Relaxed structures from a DFT study of interstitial P in Y3Al5O12 (Ia-3d)

They can include metastable forms and reference structures, such as a clean host or a free molecule. Learned potentials proposed many of the starting structures, and made any amorphous part.

A periodic cell (Al20O48PY12, atomic moments summing to 0.7 μB), relaxed in r2SCAN:
81
Lattice="6.0052 6.0052 -6.0052 6.0052 6.0052 6.0052 6.0052 -6.0052 -6.0052" pbc="T T T"
O 11.59 0.588 -10.233
Al 10.495 -0.018 -9.004
O 13.239 2.265 -8.71
O 9.348 1.164 -8.383
Al 12.016 2.743 -7.54
O 8.31 3.249 -7.214
O 7.789 -0.393 -6.551
P 11.228 4.702 -6.549
O 6.598 -4.227 -6.384
O 13.024 3.747 -6.443
O 11.351 1.645 -6.335
Al 9.001 -1.53 -5.968
Al 6.006 -0.012 -5.96
Y 9.023 1.454 -5.959
Al 8.763 4.397 -5.973
Y 15.083 4.457 -5.975
Al 17.992 5.986 -5.992
O 6.604 1.755 -5.574
O 10.23 -0.445 -5.356
O 13.944 6.4 -5.355
O 7.708 5.629 -5.316
O 8.387 -2.659 -4.773
O 14.463 2.584 -4.729
O 9.443 3.348 -4.734
Y 6.003 -3.017 -4.512
Y 12.029 2.948 -4.524
Al 6.002 2.98 -4.472
O 6.361 -0.612 -4.158
O 12.384 0.568 -4.189
O 11.749 5.532 -4.127
O 8.667 1.185 -3.585
O 15.387 4.756 -3.587
O 9.406 7.207 -3.621
O 13.207 8.386 -3.394
O 4.777 2.397 -3.349
O 7.192 3.606 -3.33
Y 4.494 0.095 -3.069
Al 7.509 0.015 -2.957
Y 10.512 -0.026 -2.98
Al 8.992 2.988 -2.973
Al 14.995 2.995 -2.991
Y 7.518 5.977 -3.007
Al 10.528 6.026 -2.955
Al 8.995 8.981 -2.985
Al 14.997 8.954 -3.011
Y 13.539 5.948 -2.884
O 4.795 -2.641 -2.714
O 10.796 2.397 -2.64
O 13.21 3.619 -2.628
O 8.626 -1.233 -2.392
O 2.589 1.256 -2.406
O 9.395 4.797 -2.38
O 6.454 0.835 -1.784
O 5.632 5.396 -1.786
O 11.648 6.612 -1.717
Al 11.999 3.005 -1.507
Y 5.966 3.085 -1.51
Y 11.996 8.943 -1.481
O 8.441 2.649 -1.201
O 3.577 3.363 -1.201
O 9.626 8.597 -1.21
O 3.731 -0.42 -0.883
O 10.258 0.349 -0.641
O 7.782 6.37 -0.588
O 11.412 4.215 -0.358
Y 2.898 1.504 -0.008
Al 9.108 1.52 -0.03
Y 9.014 4.505 0.012
Al 6.006 5.963 0.037
Al 8.992 7.496 0.015
Al 6.264 0.42 0.172
O 5.343 1.904 0.397
O 6.638 4.228 0.386
O 11.419 10.185 0.379
O 10.219 6.365 0.625
O 9.616 2.645 1.197
Al 5.994 3.083 1.546
O 8.67 4.779 2.428
O 4.778 3.619 2.681
Al 7.519 5.986 3.035
O 6.409 5.367 4.253

A periodic cell (Al20O48PY12, charge -3), relaxed in r2SCAN:
81
Lattice="6.0052 6.0052 -6.0052 6.0052 6.0052 6.0052 6.0052 -6.0052 -6.0052" pbc="T T T"
O 11.781 0.408 -10.218
Al 10.506 0.12 -9.04
Al 8.996 3.073 -8.836
O 13.254 2.385 -8.615
O 9.376 1.194 -8.165
Al 12.045 3.002 -7.467
O 8.426 3.412 -7.124
O 7.817 -0.374 -6.519
O 6.671 -4.204 -6.366
O 11.422 1.807 -6.33
O 12.621 4.176 -6.302
Al 9.065 -1.503 -6.004
Al 6.023 0.045 -5.997
Al 12.023 0.028 -6.002
Al 9.101 4.533 -5.961
Y 9.015 1.504 -5.938
Y 15.008 4.57 -5.932
O 6.62 1.812 -5.636
O 10.26 -0.367 -5.401
O 7.873 5.663 -5.437
O 13.771 6.369 -5.009
O 8.52 -2.757 -4.902
O 14.375 2.643 -4.782
O 9.65 3.388 -4.752
Y 6.247 -2.795 -4.474
Al 6.009 3.05 -4.533
Y 12.009 3.035 -4.457
O 6.39 -0.539 -4.216
O 12.37 0.635 -4.2
O 11.628 5.346 -4.141
O 8.644 1.264 -3.62
O 15.396 4.84 -3.565
O 9.417 7.212 -3.592
O 4.717 2.54 -3.498
O 7.222 3.671 -3.432
O 13.238 8.444 -3.234
Y 4.469 0.01 -3.107
Y 10.481 -0.037 -2.998
Al 8.991 3.023 -3.012
Al 15.021 3.053 -3.019
Y 7.522 6.018 -2.998
Al 10.532 6.003 -2.97
O 8.68 -1.304 -2.894
Al 7.494 0.079 -2.89
Y 13.521 6.018 -2.912
O 10.782 2.419 -2.587
O 13.244 3.593 -2.599
O 4.854 -2.271 -2.508
O 2.65 1.251 -2.402
O 9.383 4.803 -2.387
O 6.03 0.913 -2.051
O 5.638 5.48 -1.78
O 11.629 6.672 -1.758
Y 5.961 3.07 -1.557
Al 12.006 3 -1.458
Y 11.992 9.045 -1.49
O 8.28 2.707 -1.319
O 7.901 0.067 -1.179
O 3.647 3.398 -1.244
O 9.6 8.699 -1.216
O 10.296 0.261 -0.703
O 7.79 6.421 -0.598
O 4.319 -0.366 -0.548
O 11.504 4.329 -0.44
Al 8.79 1.294 -0.315
Y 3.081 1.469 -0.072
Y 9.016 4.48 -0.055
Al 0.028 0.019 -0.009
Al 6.177 0.024 -0.039
Al 9 7.549 -0.007
O 11.439 10.234 0.326
O 5.524 1.795 0.364
O 6.63 4.252 0.372
O 10.213 6.407 0.579
P 9.868 2.401 1.234
Al 6.131 2.991 1.508
O 8.585 4.824 2.464
O 4.871 3.557 2.609
Al 3.083 2.976 2.941
Al 7.493 6.058 3.019
O 6.408 5.407 4.216

A periodic cell (Al20O48PY12, charge -1), relaxed in r2SCAN:
81
Lattice="6.0052 6.0052 -6.0052 6.0052 6.0052 6.0052 6.0052 -6.0052 -6.0052" pbc="T T T"
O 11.593 0.559 -10.248
Al 10.486 -0.006 -9.002
Al 14.992 2.985 -8.978
O 10.766 3.075 -8.797
O 13.249 2.268 -8.718
O 9.276 1.102 -8.356
Al 11.998 2.758 -7.558
O 8.343 3.265 -7.204
P 11.346 4.725 -6.741
O 7.772 -0.403 -6.527
O 6.593 -4.239 -6.392
O 13.101 3.632 -6.413
O 11.327 1.653 -6.334
Al 8.996 -1.528 -5.957
Y 9.014 1.455 -5.959
Al 8.884 4.424 -5.994
Y 15.075 4.442 -5.959
Al 5.995 -0.014 -5.939
O 6.608 1.761 -5.565
O 10.228 -0.446 -5.356
O 7.741 5.608 -5.333
O 13.925 6.39 -5.345
O 8.39 -2.655 -4.766
O 14.519 2.57 -4.709
O 9.489 3.352 -4.728
Y 11.944 3.055 -4.59
Y 5.992 -3.035 -4.519
Al 6.008 2.989 -4.465
O 6.351 -0.62 -4.151
O 12.385 0.565 -4.192
O 11.724 5.572 -4.095
O 8.659 1.182 -3.593
O 15.387 4.755 -3.585
O 9.405 7.219 -3.614
O 13.192 8.393 -3.382
O 4.787 2.417 -3.337
O 7.204 3.625 -3.339
Y 10.511 -0.01 -2.986
Y 4.513 0.11 -3.017
Al 8.99 2.989 -2.976
Al 14.993 2.991 -2.993
Y 7.517 5.986 -3.018
Al 14.985 8.912 -3.023
Al 7.487 0.016 -2.933
Y 13.519 5.906 -2.854
Al 10.516 6.054 -2.92
O 10.785 2.392 -2.64
O 13.193 3.624 -2.644
O 8.624 -1.224 -2.383
O 2.566 1.272 -2.397
O 9.394 4.809 -2.376
O 6.489 0.948 -1.807
O 5.634 5.418 -1.787
O 11.647 6.62 -1.69
Al 11.993 2.994 -1.519
Y 5.973 3.083 -1.502
Y 12.008 8.955 -1.469
O 8.448 2.669 -1.217
O 3.566 3.376 -1.2
O 9.646 8.593 -1.213
O 3.775 -0.339 -0.886
O 10.249 0.344 -0.645
O 7.782 6.373 -0.591
O 11.407 4.207 -0.365
Al 9.072 1.506 -0.059
Y 2.893 1.507 -0.014
Y 9.017 4.505 0.023
Al 6.007 5.984 0.039
Al 8.99 7.502 0.016
Al 11.998 11.976 0.004
Al 6.217 0.395 0.265
O 5.334 1.914 0.418
O 6.637 4.238 0.393
O 11.421 10.185 0.378
O 10.219 6.361 0.622
O 9.556 2.631 1.163
Al 5.989 3.098 1.554
O 8.689 4.772 2.446
O 4.776 3.633 2.69
Al 7.526 5.989 3.028
O 6.407 5.365 4.245

A periodic cell (Al20O48PY12, charge +2, atomic moments summing to 0.6 μB), relaxed in r2SCAN:
81
Lattice="6.0052 6.0052 -6.0052 6.0052 6.0052 6.0052 6.0052 -6.0052 -6.0052" pbc="T T T"
O 11.774 0.224 -10.179
Al 10.501 -0.057 -8.944
O 13.191 2.455 -8.633
O 9.39 1.194 -8.433
Al 11.972 3.028 -7.488
O 8.364 3.289 -7.223
O 7.785 -0.387 -6.626
O 6.597 -4.232 -6.359
O 11.353 1.808 -6.367
O 12.598 4.223 -6.375
Al 9.033 4.438 -6.071
Al 8.996 -1.531 -6.034
Y 9.06 1.462 -6.029
Y 14.981 4.504 -6.046
Al 11.962 -0.004 -5.941
O 6.38 1.626 -5.744
O 7.701 5.451 -5.49
O 10.189 -0.4 -5.375
O 13.793 6.362 -5.4
O 8.385 -2.66 -4.822
O 14.382 2.653 -4.785
O 9.552 3.388 -4.769
Y 6.018 -2.959 -4.497
Y 11.993 3.019 -4.506
Al 6.491 4.493 -4.538
P 6.165 2.162 -4.279
O 11.638 5.39 -4.253
O 6.359 -0.658 -4.228
O 12.334 0.643 -4.233
O 8.625 1.267 -3.631
O 15.406 4.738 -3.59
O 9.365 7.223 -3.65
O 4.738 2.283 -3.546
O 13.208 8.377 -3.393
Y 10.46 0.014 -3.056
O 7.335 4.078 -3.061
Al 8.999 -2.962 -3.032
Y 4.468 -0.117 -2.952
Al 7.473 0.043 -3.013
Al 14.932 2.995 -3.014
Al 10.532 6.023 -3.048
Y 13.515 6.001 -3.035
Al 14.981 8.96 -3.017
Al 9.048 3.098 -2.938
O 4.754 -2.413 -2.628
O 10.778 2.411 -2.64
O 13.204 3.603 -2.623
Y 7.624 6.243 -2.61
O 8.615 -1.195 -2.426
O 2.628 1.196 -2.428
O 9.48 4.864 -2.275
O 6.336 0.589 -1.767
O 11.666 6.588 -1.834
O 5.582 5.443 -1.67
Y 11.951 8.986 -1.553
Y 6.008 3.045 -1.459
Al 11.993 2.981 -1.514
O 8.371 2.644 -1.207
O 3.616 3.324 -1.248
O 9.567 8.591 -1.231
O 10.174 0.432 -0.674
O 4.187 -0.386 -0.612
O 7.766 6.396 -0.456
O 11.386 4.149 -0.363
Al 11.91 0.101 -0.264
Al 11.953 5.854 -0.099
Al 6 0 -0.003
Y 2.995 1.472 -0.006
Al 8.968 1.509 -0.004
Y 8.982 4.475 0.047
Al 9.04 7.508 0.069
O 11.338 10.319 0.165
O 5.375 1.784 0.361
O 6.589 4.206 0.393
O 10.203 6.297 0.608
O 9.645 2.586 1.225
Al 5.979 2.982 1.504
O 8.604 4.75 2.4
O 4.763 3.598 2.627
Al 7.49 6.015 2.93
O 6.341 5.434 4.112

A periodic cell (Al40O96PY24, charge -3), relaxed in r2SCAN:
161
Lattice="0 0 -12.0104 0 12.0104 0 12.0104 0 0" pbc="T T T"
Al 6.03 6.015 -12
Y 9.01 10.55 -11.973
Al 0.035 12.004 -12.009
O 11.452 10.185 -11.653
O 5.496 1.786 -11.631
O 6.615 4.247 -11.625
O 0.645 7.792 -11.645
O 4.242 5.645 -11.395
O 10.237 6.391 -11.415
O 1.863 11.634 -11.436
O 7.755 0.31 -11.022
P 9.81 2.39 -10.771
O 2.516 3.379 -10.791
O 8.414 8.634 -10.774
O 3.611 9.36 -10.792
Al 6.082 3.002 -10.488
Y 0.2 3.142 -10.486
Al 0.027 9.002 -10.511
Y 6.019 9.046 -10.505
O 11.787 0.433 -10.203
O 0.415 5.451 -10.229
O 6.382 6.638 -10.209
O 5.597 11.33 -10.177
O 3.404 1.218 -9.591
O 2.655 7.223 -9.602
O 9.436 10.792 -9.567
O 8.627 4.84 -9.494
O 4.818 3.619 -9.373
O 10.822 8.391 -9.382
O 1.234 9.598 -9.37
O 7.19 2.438 -9.235
Al 10.512 0.088 -9.024
Al 3.058 3 -8.997
Al 1.52 6.03 -8.985
Y 4.521 6.006 -9.014
Y 10.512 5.988 -9.023
Al 7.505 6.06 -8.977
Al 3.014 9.008 -9.005
Al 9.041 9.038 -9.006
Y 1.521 12.004 -9
Al 4.516 11.991 -8.988
Y 7.519 12.002 -8.927
Al 8.979 3.066 -8.822
O 1.265 2.418 -8.595
O 4.791 8.409 -8.633
O 7.241 9.605 -8.61
O 10.852 3.724 -8.501
O 2.644 4.795 -8.401
O 8.66 7.257 -8.382
O 3.373 10.782 -8.382
O 9.37 1.167 -8.16
O 5.615 0.596 -7.75
O 6.365 5.437 -7.786
O 0.378 6.611 -7.785
O 11.659 11.439 -7.782
Al 0.044 3.022 -7.459
Y 5.979 2.995 -7.484
Al 6.001 9.018 -7.505
Y 11.999 9.043 -7.516
O 3.623 2.646 -7.201
O 2.4 8.636 -7.22
O 9.656 9.396 -7.221
O 8.374 3.396 -7.113
O 1.799 0.37 -6.602
O 10.241 5.643 -6.57
O 4.205 6.382 -6.622
O 7.77 11.612 -6.51
O 6.582 7.79 -6.391
O 5.384 10.225 -6.376
O 11.447 1.807 -6.337
O 0.647 4.238 -6.327
Y 9.014 7.5 -6.062
Al 12.008 0.009 -6.008
Al 2.995 1.512 -5.999
Y 2.999 4.518 -5.989
Al 0.013 6.014 -6
Al 6 6.025 -6.012
Al 3.01 7.516 -6.007
Y 3.002 10.507 -6.011
Al 9.017 10.494 -5.977
Al 6.007 12.005 -5.965
Y 8.992 1.484 -5.932
Al 9.026 4.528 -5.949
O 5.393 4.259 -5.662
O 11.437 7.795 -5.654
O 6.579 1.793 -5.619
O 0.631 10.219 -5.646
O 4.201 0.371 -5.403
O 7.796 5.667 -5.403
O 1.796 6.395 -5.397
O 10.244 11.625 -5.409
O 8.383 9.251 -4.897
O 2.356 2.641 -4.807
O 9.652 3.399 -4.761
O 3.624 8.639 -4.8
Al 5.984 3.043 -4.527
Y 12.003 2.998 -4.467
Al 0.062 8.984 -4.519
Y 6.042 9.037 -4.509
O 0.365 0.599 -4.215
O 11.665 5.419 -4.202
O 5.632 6.612 -4.231
O 6.358 11.38 -4.197
O 8.63 1.253 -3.637
O 3.341 4.831 -3.621
O 9.395 7.203 -3.625
O 2.599 10.767 -3.636
O 4.696 2.541 -3.483
O 7.205 3.683 -3.445
O 1.264 8.377 -3.38
O 10.866 9.534 -3.391
Y 4.47 0.008 -3.078
Al 9.043 8.968 -3.073
Al 2.979 3.015 -3.02
Al 8.983 3.013 -3.023
Y 1.509 6.019 -2.992
Al 4.506 6.015 -3.017
Y 7.511 6.018 -3.011
Al 10.529 6.017 -2.995
Al 3.023 9.004 -3.01
Al 1.498 12.002 -3.014
Y 10.478 11.97 -2.991
Al 7.495 0.036 -2.909
O 8.706 10.694 -2.886
O 7.217 8.368 -2.651
O 10.79 2.409 -2.602
O 1.218 3.598 -2.628
O 4.796 9.592 -2.648
O 2.629 1.215 -2.423
O 9.389 4.811 -2.413
O 3.39 7.225 -2.397
O 6.04 0.894 -2.047
O 5.631 5.43 -1.792
O 11.656 6.66 -1.795
O 0.422 11.369 -1.795
Al 0.005 2.986 -1.465
Y 5.969 3.035 -1.547
Y 0.012 9.038 -1.505
Al 6.003 8.973 -1.514
O 8.284 2.708 -1.332
O 7.913 0.06 -1.198
O 3.607 3.374 -1.231
O 9.596 8.662 -1.232
O 2.443 9.373 -1.222
O 10.316 0.246 -0.688
O 1.841 5.656 -0.615
O 7.788 6.409 -0.609
O 4.286 11.63 -0.606
O 11.527 4.31 -0.432
O 5.391 7.78 -0.365
O 6.571 10.162 -0.365
Al 8.785 1.28 -0.321
O 0.691 1.799 -0.349
Al 6.168 0.008 -0.05
Y 9.029 4.472 -0.061
Y 3.081 1.471 -0.012
Al 3.049 4.513 -0.014
Al 0.022 6.038 -0.02
Y 3.032 7.514 -0.005
Al 9.015 7.525 -0.004
Al 3.071 10.506 -0.014

A periodic cell (Al40O96PY24, charge -1), relaxed in r2SCAN:
161
Lattice="0 0 -12.0104 0 12.0104 0 12.0104 0 0" pbc="T T T"
Al 3.016 4.501 -11.991
Y 9.015 4.483 -12.008
Al 0.001 6.015 -11.968
Al 6.011 5.997 -12.004
Y 3.011 7.513 -11.974
O 5.394 1.781 -11.656
O 11.408 10.218 -11.659
O 6.612 4.211 -11.639
O 0.625 7.8 -11.604
O 7.771 0.344 -11.437
O 4.228 5.634 -11.406
O 10.217 6.383 -11.397
O 1.785 11.646 -11.419
O 9.516 2.605 -10.885
O 2.409 3.366 -10.8
O 8.368 8.647 -10.825
O 3.611 9.389 -10.795
Y 0.01 2.974 -10.555
Al 5.99 2.994 -10.521
Al 0.009 9.028 -10.505
Y 6.006 9 -10.512
O 11.621 0.568 -10.271
O 0.371 5.413 -10.192
O 6.383 6.582 -10.226
O 5.622 11.39 -10.241
O 9.366 10.782 -9.655
O 3.405 1.21 -9.643
O 8.688 4.771 -9.607
O 2.679 7.224 -9.624
O 7.191 2.371 -9.401
O 4.79 3.613 -9.384
O 10.763 8.454 -9.411
O 1.225 9.631 -9.378
Al 8.984 2.915 -9.064
Y 1.51 0.002 -9.043
Al 2.997 2.999 -9.005
Y 4.515 5.987 -9.004
Al 7.534 5.981 -9.018
Al 1.5 6.054 -8.969
Y 10.532 6.107 -9.048
Al 3.015 9.01 -8.999
Al 8.983 9.026 -9.041
Al 4.508 12.006 -9.019
Y 7.49 11.975 -9.023
Al 10.489 12.008 -9.043
O 10.767 3.137 -8.838
O 1.252 2.297 -8.741
O 4.809 8.4 -8.649
O 7.207 9.641 -8.647
O 8.578 7.292 -8.481
O 9.285 1.113 -8.405
O 2.637 4.809 -8.411
O 3.377 10.803 -8.411
O 0.478 6.977 -7.863
O 5.643 0.582 -7.799
O 6.413 5.385 -7.784
O 11.635 11.422 -7.824
Al 12.003 2.797 -7.591
Y 6.002 2.964 -7.514
Al 6.008 9.013 -7.515
Y 11.973 9.099 -7.529
O 3.655 2.611 -7.238
O 8.349 3.284 -7.238
O 2.485 8.676 -7.202
O 9.577 9.384 -7.233
O 9.781 5.675 -6.911
P 11.351 4.751 -6.744
O 1.782 0.386 -6.621
O 4.27 6.373 -6.631
O 7.772 11.617 -6.586
O 11.326 1.672 -6.381
O 1.103 3.647 -6.413
O 6.614 7.797 -6.376
O 5.398 10.212 -6.378
Al 12.008 0.001 -5.999
Al 2.998 1.514 -6.009
Y 9.008 1.462 -6.018
Al 8.877 4.43 -6.011
Y 3.076 4.46 -5.964
Al 6.009 5.988 -5.999
Al 3.12 7.546 -6.016
Y 8.906 7.526 -6.04
Y 3.005 10.537 -6.008
Al 8.991 10.497 -5.995
Al 5.997 11.999 -6.003
Al 0.233 6.423 -5.719
O 6.592 1.764 -5.623
O 5.423 4.198 -5.63
O 11.353 7.935 -5.589
O 0.634 10.264 -5.637
O 4.22 0.359 -5.416
O 10.222 11.581 -5.376
O 7.748 5.623 -5.341
O 1.939 6.433 -5.328
O 9.483 3.35 -4.752
O 3.644 8.672 -4.771
O 8.385 9.37 -4.781
O 2.549 2.569 -4.698
Y 11.952 3.054 -4.605
Al 6.003 2.979 -4.49
Y 5.993 9.019 -4.492
Al 0.003 9.127 -4.462
O 0.366 0.617 -4.215
O 5.619 6.622 -4.217
O 6.357 11.384 -4.212
O 11.743 5.594 -4.083
O 8.619 1.189 -3.605
O 3.397 4.787 -3.568
O 9.376 7.233 -3.599
O 2.628 10.81 -3.597
O 7.196 3.625 -3.36
O 1.211 8.432 -3.379
O 4.821 2.372 -3.33
O 10.785 9.646 -3.331
Al 1.5 0.028 -2.997
Y 4.498 0.011 -3.002
Y 10.503 0.017 -3.007
Al 3.016 2.989 -2.983
Al 8.977 2.997 -3.003
Al 4.514 6.017 -2.986
Y 7.505 5.998 -3.001
Al 2.999 9.02 -2.993
Al 8.998 9.007 -2.995
Al 7.492 11.99 -3.003
Y 1.543 5.961 -2.864
Al 10.517 6.068 -2.922
O 10.767 2.406 -2.652
O 1.205 3.616 -2.656
O 7.209 8.395 -2.628
O 4.783 9.615 -2.616
O 2.641 1.21 -2.352
O 9.391 4.81 -2.389
O 3.38 7.232 -2.378
O 8.621 10.78 -2.396
O 6.37 0.586 -1.787
O 5.643 5.409 -1.777
O 0.371 11.403 -1.797
O 11.646 6.66 -1.7
Y 6.008 3.002 -1.502
Al 11.994 3.005 -1.539
Y 0.008 9.006 -1.482
Al 5.996 8.997 -1.496
O 8.365 2.63 -1.257
O 3.607 3.379 -1.207
O 9.606 8.627 -1.216
O 2.395 9.372 -1.205
O 10.201 0.354 -0.644
O 1.793 5.636 -0.564
O 7.793 6.366 -0.602
O 4.216 11.635 -0.611
O 0.589 1.777 -0.416
O 11.413 4.229 -0.387
O 5.397 7.786 -0.36
O 6.598 10.211 -0.374
Al 8.961 1.474 -0.066
Y 3.007 1.501 -0.001
Al 8.996 7.503 0
Al 3.001 10.514 -0.002
Y 8.995 10.499 -0.013
Al 5.993 11.995 -0.01
Al 12 12.007 -0.027

A periodic cell (Al40O96PY24, charge +1), relaxed in r2SCAN:
161
Lattice="0 0 -12.0104 0 12.0104 0 12.0104 0 0" pbc="T T T"
Al 9.026 1.497 -12.001
Y 9.052 4.5 -11.976
Al 0.035 6.011 -12.007
Al 5.978 6.009 -11.959
Y 2.997 7.506 -12.006
Al 9.06 7.537 -11.955
Al 6.006 12.002 -12.003
O 5.403 1.785 -11.637
O 6.623 4.21 -11.622
O 0.625 7.796 -11.635
O 11.395 10.213 -11.649
O 7.803 0.379 -11.39
O 4.205 5.628 -11.376
O 10.261 6.384 -11.397
O 1.778 11.63 -11.408
O 9.628 2.63 -10.787
O 2.41 3.361 -10.814
O 8.418 8.661 -10.779
O 3.595 9.371 -10.796
Y 0.015 2.994 -10.503
Al 6.01 2.989 -10.504
Y 6.003 9.017 -10.516
Al 12.009 9.007 -10.513
O 11.642 0.599 -10.228
O 0.384 5.397 -10.215
O 6.365 6.641 -10.243
O 5.635 11.384 -10.245
O 3.364 1.198 -9.633
O 8.658 4.788 -9.616
O 2.622 7.22 -9.612
O 9.376 10.788 -9.607
O 7.221 2.39 -9.37
O 4.785 3.59 -9.381
O 10.798 8.396 -9.378
O 1.205 9.614 -9.379
Y 4.48 5.998 -9.069
Al 7.528 6.028 -9.075
Al 2.999 2.983 -9.022
Al 9.01 2.984 -9.009
Al 1.505 5.999 -8.998
Y 10.531 6.01 -9.011
Al 2.99 9.005 -9.013
Al 9.012 9.01 -9.006
Y 1.496 11.999 -9.015
Al 4.487 11.977 -9.049
Y 7.506 12.003 -9.024
Al 10.511 12 -9.017
O 4.784 8.388 -8.659
O 1.218 2.392 -8.64
O 10.791 3.605 -8.623
O 7.22 9.597 -8.631
O 9.385 1.204 -8.409
O 2.637 4.776 -8.404
O 8.643 7.219 -8.407
O 3.359 10.781 -8.411
O 6.373 5.455 -7.897
O 5.621 0.535 -7.838
O 0.375 6.606 -7.784
O 11.634 11.397 -7.794
Al 0.007 2.997 -7.508
Y 5.951 2.969 -7.532
Al 5.998 8.972 -7.534
Y 12.003 9.007 -7.512
O 3.603 2.603 -7.232
O 8.392 3.311 -7.213
O 2.362 8.652 -7.221
O 9.611 9.347 -7.212
O 4.179 6.469 -6.685
O 1.769 0.368 -6.617
O 10.219 5.651 -6.616
O 7.794 11.627 -6.623
O 11.393 1.788 -6.372
O 0.595 4.217 -6.377
O 5.366 10.151 -6.404
Al 5.914 6.106 -6.25
O 6.61 7.784 -6.349
Al 9.074 4.456 -6.069
Al 5.945 11.857 -6.094
Al 3 1.482 -6.007
Y 9.089 1.47 -6.02
Y 3.007 4.499 -6.037
Al 0.013 6.01 -6.006
Al 2.966 7.529 -6.011
Y 9.014 7.499 -6.004
Y 2.954 10.498 -6
Al 9.008 10.498 -6.018
Al 0.002 12 -6.008
O 5.325 4.366 -5.88
O 6.385 1.596 -5.751
O 11.399 7.792 -5.634
O 0.601 10.221 -5.635
O 7.724 5.435 -5.467
O 4.176 0.296 -5.414
O 1.799 6.363 -5.401
O 10.231 11.617 -5.416
O 2.382 2.633 -4.809
O 9.624 3.415 -4.771
O 3.644 8.609 -4.786
O 8.401 9.365 -4.806
Al 6.51 4.389 -4.552
Y 0.019 3.004 -4.5
Al 12.001 9.012 -4.504
Y 6.022 9.076 -4.494
O 6.371 11.31 -4.254
O 0.365 0.609 -4.224
P 6.226 2.157 -4.239
O 11.667 5.416 -4.227
O 5.779 6.215 -4.183
O 8.739 1.286 -3.655
O 3.409 4.757 -3.609
O 9.394 7.248 -3.63
O 2.616 10.774 -3.606
O 4.733 2.294 -3.468
O 1.221 8.399 -3.395
O 10.797 9.633 -3.367
Al 7.454 0.161 -3.075
Y 10.505 0.025 -2.988
Al 2.971 2.994 -3.025
O 7.385 4.077 -3.025
Y 1.529 6.007 -3.014
Al 10.575 6.069 -3.012
Al 2.997 8.995 -3.013
Al 9.013 9.097 -3.023
Y 4.493 11.948 -2.968
Al 1.493 12.004 -3.01
Al 9.101 3.115 -2.939
Al 4.516 5.956 -2.941
Y 7.635 6.233 -2.65
O 10.831 2.443 -2.616
O 1.234 3.62 -2.635
O 7.203 8.471 -2.629
O 4.777 9.611 -2.637
O 8.605 10.879 -2.456
O 2.632 1.207 -2.413
O 3.402 7.216 -2.433
O 9.535 4.885 -2.27
O 11.702 6.657 -1.791
O 0.374 11.404 -1.786
O 6.356 0.563 -1.73
O 5.602 5.45 -1.675
Al 0.034 3.024 -1.484
Y 6.051 3.007 -1.472
Y 0.021 9.015 -1.5
Al 5.981 9.048 -1.483
O 8.444 2.63 -1.21
O 3.647 3.354 -1.248
O 9.576 8.639 -1.233
O 2.398 9.36 -1.224
O 10.232 0.368 -0.606
O 1.817 5.63 -0.62
O 4.205 11.62 -0.604
O 7.808 6.404 -0.477
O 0.618 1.787 -0.368
O 5.388 7.813 -0.371
O 6.627 10.224 -0.356
O 11.449 4.227 -0.34
Y 3.004 1.485 -0.01
Al 3.022 4.485 -0.021
Al 2.985 10.497 0
Y 8.993 10.528 -0.017
Al 0.003 12.006 -0.002
